Relaxed structures: MgMn2SnO6

In MgMn2SnO6, every Sn atom was replaced by Si, Ge, Hf or Pb. Each began in the structure of MgMn2SnO6, and the atoms and the lattice relaxed within its symmetry.

MgMn2SnO6 (R3), spin-polarized, relaxed in PBEsol (VASP):
{"group": "R3", "cell": {"a": 5.146, "c": 13.881}, "sites": [["Mg", "3a", 0, 0, 0.0008], ["Mn", "3a", 0, 0, 0.2071], ["Mn", "3a", 0, 0, 0.7095], ["O", "9b", 0.0432, 0.3613, 0.7789], ["O", "9b", 0.0445, 0.6963, 0.2766], ["Sn", "3a", 0, 0, 0.5049]]}

MgMn2SiO6 (R3), spin-polarized, not the ground state, relaxed in PBEsol (VASP):
{"group": "R3", "cell": {"a": 4.894, "c": 13.702}, "sites": [["Mg", "3a", 0, 0, 0.0006], ["Mn", "3a", 0, 0, 0.2792], ["Mn", "3a", 0, 0, 0.7986], ["O", "9b", 0.0036, 0.3801, 0.2172], ["O", "9b", 0.0168, 0.7152, 0.3997], ["Si", "3a", 0, 0, 0.4821]]}

MgMn2GeO6 (R3), spin-polarized, not the ground state, relaxed in PBEsol (VASP):
{"group": "R3", "cell": {"a": 4.993, "c": 13.808}, "sites": [["Ge", "3a", 0, 0, 0.5139], ["Mg", "3a", 0, 0, 0.9994], ["Mn", "3a", 0, 0, 0.2028], ["Mn", "3a", 0, 0, 0.716], ["O", "9b", 0.0146, 0.3727, 0.7812], ["O", "9b", 0.0456, 0.6917, 0.271]]}

MgMn2HfO6 (R3), spin-polarized, relaxed in PBEsol (VASP):
{"group": "R3", "cell": {"a": 5.137, "c": 13.875}, "sites": [["Hf", "3a", 0, 0, 0.4963], ["Mg", "3a", 0, 0, 0.9984], ["Mn", "3a", 0, 0, 0.2901], ["Mn", "3a", 0, 0, 0.7929], ["O", "9b", 0.014, 0.3051, 0.8873], ["O", "9b", 0.0151, 0.6362, 0.0572]]}

MgMn2PbO6 (R3), spin-polarized, relaxed in PBEsol (VASP):
{"group": "R3", "cell": {"a": 5.249, "c": 13.165}, "sites": [["Mg", "3a", 0, 0, 0.9959], ["Mn", "3a", 0, 0, 0.2131], ["Mn", "3a", 0, 0, 0.7073], ["O", "9b", 0.0587, 0.7243, 0.2866], ["O", "9b", 0.1113, 0.3452, 0.7817], ["Pb", "3a", 0, 0, 0.4678]]}

MgMn2GeO6 (R3), held on the lattice of MgMn2SnO6, spin-polarized, relaxed in r2SCAN (VASP):
{"group": "R3", "cell": {"a": 5.154, "c": 13.99}, "sites": [["Ge", "3a", 0, 0, 0.5155], ["Mg", "3a", 0, 0, 0.9968], ["Mn", "3a", 0, 0, 0.202], ["Mn", "3a", 0, 0, 0.7198], ["O", "9b", 0.0146, 0.3809, 0.7827], ["O", "9b", 0.0449, 0.6896, 0.2688]]}

MgMn2GeO6 (R3), held on the lattice of MgMn2SnO6, spin-polarized, relaxed in PBEsol (VASP):
{"group": "R3", "cell": {"a": 5.146, "c": 13.88}, "sites": [["Ge", "3a", 0, 0, 0.486], ["Mg", "3a", 0, 0, 0.0034], ["Mn", "3a", 0, 0, 0.2829], ["Mn", "3a", 0, 0, 0.7974], ["O", "9b", 0.0222, 0.6396, 0.0629], ["O", "9b", 0.0407, 0.3488, 0.551]]}
